Relaxed structures: Cd2STe

In Cd2STe, every Cd atom was replaced by Zn or Hg. Each began in the structure of Cd2STe, and the atoms and the lattice relaxed within its symmetry.

Cd2STe (R3m), relaxed in LDA (Quantum ESPRESSO):
{"group": "R3m", "cell": {"a": 4.303, "c": 21.208}, "sites": [["Cd", "3a", 0, 0, 0.5084], ["Cd", "3a", 0, 0, 0.9908], ["S", "3a", 0, 0, 0.8735], ["Te", "3a", 0, 0, 0.3773]]}

Zn2STe (R3m), relaxed in LDA (CP2K):
{"group": "R3m", "cell": {"a": 4.014, "c": 19.691}, "sites": [["S", "3a", 0, 0, 0.1257], ["Te", "3a", 0, 0, 0.6235], ["Zn", "3a", 0, 0, 0.0095], ["Zn", "3a", 0, 0, 0.4913]]}

Hg2STe (R3m), relaxed in LDA (Quantum ESPRESSO):
{"group": "R3m", "cell": {"a": 4.332, "c": 21.399}, "sites": [["Hg", "3a", 0, 0, 0.5081], ["Hg", "3a", 0, 0, 0.9905], ["S", "3a", 0, 0, 0.8739], ["Te", "3a", 0, 0, 0.3775]]}

Hg2STe (R3m), held on the lattice of Cd2STe, relaxed in LDA (CP2K):
{"group": "R3m", "cell": {"a": 4.327, "c": 21.287}, "sites": [["Hg", "3a", 0, 0, 0.0093], ["Hg", "3a", 0, 0, 0.4917], ["S", "3a", 0, 0, 0.1264], ["Te", "3a", 0, 0, 0.6225]]}
